Relaxed structures: MgZn3O4

One point defect at a time was put into MgZn3O4: O vacancy (next to 1 Mg and 5 Zn); Zn-on-Mg antisite. The perfect cell has 32 atoms. Its lattice was held, and the atoms relaxed.

MgZn3O4 (Cmmm), relaxed in HSE06 (VASP):
{"group": "Cmmm", "cell": {"a": 6.029, "b": 8.525, "c": 3.019}, "sites": [["Mg", "2b", 0, 0.5, 0], ["O", "4h", 0.2451, 0.5, 0.5], ["O", "4i", 0, 0.2521, 0], ["Zn", "2a", 0, 0, 0], ["Zn", "4f", 0.25, 0.25, 0.5]]}

A neutral O vacancy (next to 1 Mg and 5 Zn) in MgZn3O4 (Cmmm), 32-atom cell, relaxed in HSE06 (VASP):
{"group": "Fmm2", "cell": {"a": 6.037, "b": 12.058, "c": 17.051}, "sites": [["Mg", "4a", 0, 0, 0.2558], ["Mg", "4a", 0, 0, 0.749], ["Mg", "8c", 0, 0.2495, 0.4997], ["O", "4a", 0, 0, 0.375], ["O", "4a", 0, 0, 0.6249], ["O", "4a", 0, 0, 0.8721], ["O", "8c", 0, 0.2476, 0.6238], ["O", "8c", 0, 0.2494, 0.3743], ["O", "16e", 0.247, 0.1212, 0.2483], ["O", "16e", 0.2498, 0.1282, 0.499], ["Zn", "4a", 0, 0, 0.0146], ["Zn", "4a", 0, 0, 0.4994], ["Zn", "8c", 0, 0.2496, 0.7492], ["Zn", "16e", 0.2425, 0.1223, 0.1244], ["Zn", "16e", 0.2459, 0.1243, 0.8758]]}

A neutral O vacancy (next to 1 Mg and 5 Zn) in MgZn3O4 (Cmmm), 32-atom cell, relaxed in PBEsol (Quantum ESPRESSO):
{"group": "Fmm2", "cell": {"a": 6.027, "b": 12.02, "c": 17.0}, "sites": [["Mg", "4a", 0, 0, 0.2553], ["Mg", "4a", 0, 0, 0.7482], ["Mg", "8c", 0, 0.2494, 0.4995], ["O", "4a", 0, 0, 0.3752], ["O", "4a", 0, 0, 0.624], ["O", "4a", 0, 0, 0.8703], ["O", "8c", 0, 0.2468, 0.6239], ["O", "8c", 0, 0.2489, 0.3738], ["O", "16e", 0.2465, 0.1216, 0.2475], ["O", "16e", 0.2492, 0.1275, 0.9989], ["Zn", "4a", 0, 0, 0.0221], ["Zn", "4a", 0, 0, 0.4992], ["Zn", "8c", 0, 0.2496, 0.7494], ["Zn", "16e", 0.2421, 0.1224, 0.1244], ["Zn", "16e", 0.2445, 0.1236, 0.8759]]}

A neutral O vacancy (next to 1 Mg and 5 Zn) in MgZn3O4 (Cmmm), 32-atom cell, relaxed in r2SCAN (VASP):
{"group": "Fmm2", "cell": {"a": 6.031, "b": 12.04, "c": 17.025}, "sites": [["Mg", "4a", 0, 0, 0.2559], ["Mg", "4a", 0, 0, 0.7484], ["Mg", "8c", 0, 0.2495, 0.4996], ["O", "4a", 0, 0, 0.3749], ["O", "4a", 0, 0, 0.6245], ["O", "4a", 0, 0, 0.8704], ["O", "8c", 0, 0.2473, 0.6236], ["O", "8c", 0, 0.2491, 0.3742], ["O", "16e", 0.2466, 0.1211, 0.2476], ["O", "16e", 0.2498, 0.1283, 0.999], ["Zn", "4a", 0, 0, 0.021], ["Zn", "4a", 0, 0, 0.4988], ["Zn", "8c", 0, 0.2497, 0.7489], ["Zn", "16e", 0.2425, 0.1223, 0.1242], ["Zn", "16e", 0.2446, 0.124, 0.8761]]}

A neutral Zn-on-Mg antisite in MgZn3O4 (Cmmm), 32-atom cell, relaxed in HSE06 (VASP):
{"group": "Fmmm", "cell": {"a": 6.037, "b": 12.058, "c": 17.051}, "sites": [["Mg", "4b", 0, 0, 0.5], ["Mg", "8c", 0, 0.25, 0.25], ["O", "8i", 0, 0, 0.1254], ["O", "8i", 0, 0, 0.3763], ["O", "16k", 0.25, 0.1275, 0.25], ["O", "16m", 0, 0.2497, 0.1262], ["O", "16o", 0.2473, 0.1239, 0.5], ["Zn", "4a", 0, 0, 0], ["Zn", "8h", 0, 0.2485, 0], ["Zn", "8i", 0, 0, 0.2508], ["Zn", "32p", 0.25, 0.1251, 0.1251]]}

A neutral Zn-on-Mg antisite in MgZn3O4 (Cmmm), 32-atom cell, relaxed in PBEsol (Quantum ESPRESSO):
{"group": "Fmmm", "cell": {"a": 6.027, "b": 12.02, "c": 17.0}, "sites": [["Mg", "4b", 0, 0, 0.5], ["Mg", "8c", 0, 0.25, 0.25], ["O", "8i", 0, 0, 0.1254], ["O", "8i", 0, 0, 0.376], ["O", "16k", 0.25, 0.1272, 0.25], ["O", "16m", 0, 0.2498, 0.1258], ["O", "16o", 0.2478, 0.1241, 0.5], ["Zn", "4a", 0, 0, 0], ["Zn", "8h", 0, 0.2482, 0], ["Zn", "8i", 0, 0, 0.2509], ["Zn", "32p", 0.2498, 0.1251, 0.125]]}

A neutral Zn-on-Mg antisite in MgZn3O4 (Cmmm), 32-atom cell, relaxed in r2SCAN (VASP):
{"group": "Fmmm", "cell": {"a": 6.031, "b": 12.04, "c": 17.025}, "sites": [["Mg", "4b", 0, 0, 0.5], ["Mg", "8c", 0, 0.25, 0.25], ["O", "8i", 0, 0, 0.1255], ["O", "8i", 0, 0, 0.3764], ["O", "16k", 0.25, 0.1277, 0.25], ["O", "16m", 0, 0.2498, 0.1262], ["O", "16o", 0.2473, 0.1239, 0.5], ["Zn", "4a", 0, 0, 0], ["Zn", "8h", 0, 0.2485, 0], ["Zn", "8i", 0, 0, 0.2511], ["Zn", "32p", 0.2497, 0.1251, 0.1251]]}
